Relaxed structures: BiTiO3

In BiTiO3, every Bi atom was replaced by Sc, Sb or La. Each began in the structure of BiTiO3, and the atoms and the lattice relaxed within its symmetry.

ScTiO3 (R3m), unstable to distortion according to a learned potential, relaxed in PBEsol (VASP):
{"group": "R3m", "cell": {"a": 5.334, "c": 7.191}, "sites": [["O", "9b", 0.0094, 0.5047, 0.4157], ["Sc", "3a", 0, 0, 0.5486], ["Ti", "3a", 0, 0, 0.9314]]}
